Relaxed structures: SiSn

Films of SiSn with (100) faces were cut to different thicknesses. Hydrogen caps every broken bond. The in-plane lattice was held at the bulk's, and all atoms relaxed.

The (100) surface of SiSn (Pmna), 4.2 Å film, hydrogen-capped, relaxed in r2SCAN:
16
Lattice="8.545 0 0 0 5.9451 0 0 0 17.7272" pbc="T T F"
H 7.136 1.657 6.35
H 1.409 4.288 6.35
H 3.537 1.634 6.708
H 5.008 4.311 6.708
Sn 7.308 0.655 7.741
Sn 1.237 5.29 7.741
Si 3.386 0.78 7.923
Si 5.159 5.165 7.923
Si 3.386 2.192 9.804
Si 5.159 3.753 9.804
Sn 7.308 2.317 9.986
Sn 1.237 3.628 9.986
H 3.537 1.338 11.019
H 5.008 4.607 11.019
H 7.136 1.315 11.377
H 1.409 4.63 11.377

The (100) surface of SiSn (Pmna), 4.2 Å film, hydrogen-capped, relaxed in PBEsol:
16
Lattice="8.5017 0 0 0 5.9193 0 0 0 17.7272" pbc="T T F"
H 7.104 1.659 6.348
H 1.398 4.26 6.348
H 3.519 1.65 6.7
H 4.983 4.27 6.7
Sn 7.271 0.654 7.745
Sn 1.23 5.265 7.745
Si 3.369 0.781 7.921
Si 5.133 5.139 7.921
Si 3.369 2.179 9.806
Si 5.133 3.74 9.806
Sn 7.271 2.306 9.982
Sn 1.23 3.614 9.982
H 3.519 1.31 11.028
H 4.983 4.609 11.028
H 7.104 1.3 11.379
H 1.398 4.619 11.379

The (100) surface of SiSn (Pmna), 4.2 Å film, hydrogen-capped, relaxed in r2SCAN+rVV10:
16
Lattice="8.5182 0 0 0 5.9231 0 0 0 17.7272" pbc="T T F"
H 7.113 1.669 6.354
H 1.406 4.254 6.354
H 3.526 1.643 6.708
H 4.992 4.28 6.708
Sn 7.286 0.657 7.738
Sn 1.232 5.266 7.738
Si 3.376 0.781 7.919
Si 5.143 5.142 7.919
Si 3.376 2.18 9.808
Si 5.143 3.743 9.808
Sn 7.286 2.304 9.989
Sn 1.232 3.619 9.989
H 3.526 1.318 11.019
H 4.992 4.605 11.019
H 7.113 1.293 11.373
H 1.406 4.63 11.373

The (100) surface of SiSn (Pmna), 6.3 Å film, hydrogen-capped, relaxed in r2SCAN:
20
Lattice="8.545 0 0 0 5.9451 0 0 0 19.8146" pbc="T T F"
H 7.055 1.553 6.248
H 1.49 4.392 6.248
H 3.62 1.695 6.795
H 4.925 4.25 6.795
Sn 7.281 0.616 7.677
Sn 1.264 5.329 7.677
Si 3.414 0.811 7.981
Si 5.131 5.134 7.981
Si 3.384 2.173 9.907
Sn 7.312 2.309 9.907
Sn 1.233 3.636 9.907
Si 5.161 3.772 9.907
Si 3.414 0.811 11.834
Si 5.131 5.134 11.834
Sn 7.281 0.616 12.137
Sn 1.264 5.329 12.137
H 3.62 1.695 13.02
H 4.925 4.25 13.02
H 7.055 1.553 13.567
H 1.49 4.392 13.567

The (100) surface of SiSn (Pmna), 6.3 Å film, hydrogen-capped, relaxed in PBEsol:
20
Lattice="8.5017 0 0 0 5.9193 0 0 0 19.8146" pbc="T T F"
H 7.021 1.556 6.25
H 1.481 4.364 6.25
H 3.605 1.713 6.789
H 4.896 4.207 6.789
Sn 7.244 0.613 7.685
Sn 1.258 5.306 7.685
Si 3.397 0.811 7.98
Si 5.105 5.108 7.98
Si 3.368 2.161 9.907
Sn 7.273 2.297 9.907
Sn 1.229 3.623 9.907
Si 5.134 3.758 9.907
Si 3.397 0.811 11.835
Si 5.105 5.108 11.835
Sn 7.244 0.613 12.13
Sn 1.258 5.306 12.13
H 3.605 1.713 13.025
H 4.896 4.207 13.025
H 7.021 1.556 13.565
H 1.481 4.364 13.565

The (100) surface of SiSn (Pmna), 6.3 Å film, hydrogen-capped, relaxed in r2SCAN+rVV10:
20
Lattice="8.5182 0 0 0 5.9231 0 0 0 19.8146" pbc="T T F"
H 7.031 1.565 6.254
H 1.487 4.358 6.254
H 3.611 1.704 6.796
H 4.908 4.219 6.796
Sn 7.259 0.616 7.677
Sn 1.26 5.307 7.677
Si 3.403 0.812 7.977
Si 5.115 5.111 7.977
Si 3.373 2.163 9.907
Sn 7.289 2.298 9.907
Sn 1.229 3.626 9.907
Si 5.146 3.76 9.907
Si 3.403 0.812 11.837
Si 5.115 5.111 11.837
Sn 7.259 0.616 12.138
Sn 1.26 5.307 12.138
H 3.611 1.704 13.019
H 4.908 4.219 13.019
H 7.031 1.565 13.56
H 1.487 4.358 13.56

The (100) surface of SiSn (Pmna), 8.3 Å film, hydrogen-capped, relaxed in r2SCAN:
24
Lattice="8.545 0 0 0 5.9451 0 0 0 21.9019" pbc="T T F"
H 7.01 1.46 6.166
H 1.535 4.485 6.166
H 3.662 1.735 6.867
H 4.883 4.211 6.867
Sn 7.264 0.593 7.636
Sn 1.281 5.352 7.636
Si 3.429 0.822 8.027
Si 5.116 5.123 8.027
Sn 7.302 2.326 9.835
Sn 1.243 3.619 9.835
Si 3.393 2.16 9.972
Si 5.152 3.785 9.972
Si 3.393 0.813 11.93
Si 5.152 5.132 11.93
Sn 7.302 0.646 12.067
Sn 1.243 5.299 12.067
Si 3.429 2.151 13.875
Si 5.116 3.794 13.875
Sn 7.264 2.38 14.266
Sn 1.281 3.565 14.266
H 3.662 1.238 15.035
H 4.883 4.707 15.035
H 7.01 1.513 15.736
H 1.535 4.432 15.736

The (100) surface of SiSn (Pmna), 8.3 Å film, hydrogen-capped, relaxed in PBEsol:
24
Lattice="8.5017 0 0 0 5.9193 0 0 0 21.9019" pbc="T T F"
H 6.973 1.46 6.17
H 1.529 4.459 6.17
H 3.651 1.755 6.865
H 4.851 4.164 6.865
Sn 7.226 0.588 7.646
Sn 1.276 5.331 7.646
Si 3.413 0.824 8.029
Si 5.089 5.095 8.029
Sn 7.264 2.315 9.837
Sn 1.238 3.605 9.837
Si 3.378 2.149 9.975
Si 5.124 3.771 9.975
Si 3.378 0.811 11.927
Si 5.124 5.108 11.927
Sn 7.264 0.645 12.065
Sn 1.238 5.274 12.065
Si 3.413 2.135 13.873
Si 5.089 3.784 13.873
Sn 7.226 2.371 14.256
Sn 1.276 3.548 14.256
H 3.651 1.205 15.037
H 4.851 4.715 15.037
H 6.973 1.499 15.732
H 1.529 4.42 15.732

The (100) surface of SiSn (Pmna), 8.3 Å film, hydrogen-capped, relaxed in r2SCAN+rVV10:
24
Lattice="8.5182 0 0 0 5.9231 0 0 0 21.9019" pbc="T T F"
H 6.986 1.471 6.176
H 1.532 4.452 6.176
H 3.651 1.743 6.869
H 4.867 4.18 6.869
Sn 7.242 0.593 7.639
Sn 1.277 5.33 7.639
Si 3.418 0.823 8.025
Si 5.1 5.1 8.025
Sn 7.28 2.317 9.838
Sn 1.239 3.606 9.838
Si 3.383 2.15 9.973
Si 5.135 3.773 9.973
Si 3.383 0.811 11.929
Si 5.135 5.112 11.929
Sn 7.28 0.644 12.064
Sn 1.239 5.279 12.064
Si 3.418 2.139 13.877
Si 5.1 3.784 13.877
Sn 7.242 2.368 14.263
Sn 1.277 3.555 14.263
H 3.651 1.219 15.033
H 4.867 4.704 15.033
H 6.986 1.49 15.726
H 1.532 4.433 15.726
